DyY (R-3m)

This crystal was modelled from DyY (P-6m2; itself made from Dy by substitution) by relaxing it anew from the CuPt type structure.

Method
VASP relaxed the cell in LDA, with PBE PAW potentials (Y_sv, Dy), a 500 eV cutoff, Gaussian smearing of 0.1 eV. That geometry also served for all-electron LDA (VWN) (FLEUR). A copy was also relaxed with the machine-learned potential PET-OMat-S.

Computing times, on virtual CPUs of a shared server
Method | k-points | One run
LDA (VASP) | 11×11×11 | not given
LDA (VWN) (FLEUR) | 11×11×11 | 23 min on 1 CPU
PET-OMat-S | n/a | under 1 s on 1 CPU
One run is the wall time to compute the 2-atom cell from scratch, at fixed geometry with those k-points, plus any analysis of its bands, orbitals and charges, which differs between methods.

LDA: Without U the 4f levels lie too near the Fermi level. LDA (VWN): The open 4f shell is treated as ordinary bands, which puts it at or too near the Fermi level, so gaps aren't realistic. Bulk DyY (CuPt type) was computed with parallel spins. At its relaxed geometry under LDA, one antiparallel start ends within 15 meV per magnetic atom, so the true order is left open.

Structure
data_DyY
_symmetry_space_group_name_H-M 'R-3m'
_symmetry_Int_Tables_number 166
_cell_length_a 3.426
_cell_length_b 3.426
_cell_length_c 16.856
_cell_angle_alpha 90
_cell_angle_beta 90
_cell_angle_gamma 120
loop_
_atom_site_label
_atom_site_fract_x
_atom_site_fract_y
_atom_site_fract_z
Y1 0 0 0
Dy1 0 0 0.5

Properties
Property | Method and value
Formation energy (eV/atom) | LDA gives 0.005, PET-OMat-S gives 0.021
Spin moment per atom (μB) | LDA gives 2.35, LDA (VWN) gives 2.35
Volume per atom (Å³) | LDA gives 28.55, PET-OMat-S gives 31.81
Bulk modulus (GPa) | PET-OMat-S gives 37

It has no band gap in LDA, and the states at the Fermi level are mainly Dy f.

Stability
At 0 K, PET-OMat-S finds no imaginary vibration in a supercell of 64 atoms. In LDA another structure, of space group P-6m2, lies 4 meV/atom lower.